Crystal record: Mn2GaSn2 (Cmce)

The starting structure is that of V2GaSn2 (Cmce), with V replaced by Mn.

Method
VASP relaxed the atoms and the lattice in PBE, with PBE PAW potentials (Mn_pv, Ga_d, Sn_d), a 520 eV cutoff, Gaussian smearing of 0.1 eV and 5×5×4 k-points along the computed cell's own vectors. The spins are collinear and spin–orbit coupling is left out, so no moment has an orbital part. An atom's moment is the part within a sphere round it, so the atoms' moments needn't add up to the cell's. In a test, such moments on V to Ni lay typically 0.2 to 0.4 μB from measured ordered moments. In a test, a search of spin orders like the one below ended with antiparallel spins for three in four known antiferromagnets, and with parallel ones for seven in eight ferromagnets.

Computing times, on virtual CPUs of a shared Intel Xeon server
Method | k-points | Work | Runs | Total CPU time
PBE (VASP) | 5×5×4 | 1 cell of 20 atoms, relaxed | 5 | 12 h
A total includes any relaxation, mostly from another method's geometry, and further runs for band edges, spin states, other properties or references, whose cells and meshes can differ.

The PBE formation energy is against the pure elements, each relaxed by the same method, and has no fitted corrections. In a test on known compounds, such values lay typically 0.05 eV per atom from measured enthalpies, and over 0.18 in one case of ten. It doesn't show whether the crystal is stable against other compounds.

Results
Net spin moment of the 20-atom cell: PBE gives 19.28 μB
Formation energy: PBE gives −0.006 eV/atom
Volume: PBE gives 17.39 Å³ per atom

In PBE the state given has parallel spins, and no gap or one of under 0.1 eV. Its spins started with sizes of 4 μB on Mn. The crystal was first relaxed from a start with parallel spins, and two other patterns of signs were then tried at that geometry. The first state is the one given. The nearest other had antiparallel spins that cancel, and lay 44 meV per atom of Mn above it. An order that wasn't tried may lie lower. The relaxation kept the symmetry of the atoms and their starting spins. Any distortions of under 0.02 Å were then averaged out.

Structure
The crystal is orthorhombic (Cmce). Its 20-atom cell in JSON:
{"lattice_angstrom": [[2.8161, -9.2669, 0.0], [2.8161, 9.2669, 0.0], [0.0, 0.0, 6.6624]], "species": ["Mn", "Mn", "Mn", "Mn", "Mn", "Mn", "Mn", "Mn", "Ga", "Ga", "Ga", "Ga", "Sn", "Sn", "Sn", "Sn", "Sn", "Sn", "Sn", "Sn"], "fractional": [[0.574, 0.426, 0.464], [0.426, 0.574, 0.536], [0.074, 0.926, 0.036], [0.9127, 0.5873, 0.75], [0.4127, 0.0873, 0.75], [0.5873, 0.9127, 0.25], [0.926, 0.074, 0.964], [0.0873, 0.4127, 0.25], [0.7705, 0.7295, 0.75], [0.7295, 0.7705, 0.25], [0.2295, 0.2705, 0.25], [0.2705, 0.2295, 0.75], [0.7206, 0.2794, 0.4246], [0.3902, 0.6098, 0.9316], [0.2794, 0.7206, 0.5754], [0.2206, 0.7794, 0.0754], [0.7794, 0.2206, 0.9246], [0.8902, 0.1098, 0.5684], [0.6098, 0.3902, 0.0684], [0.1098, 0.8902, 0.4316]]}

Spin moments in μB, in the same order of atoms:
PBE: 2.62 2.62 2.62 2.54 2.54 2.54 2.62 2.54 −0.10 −0.10 −0.10 −0.10 −0.12 −0.11 −0.12 −0.12 −0.12 −0.11 −0.11 −0.11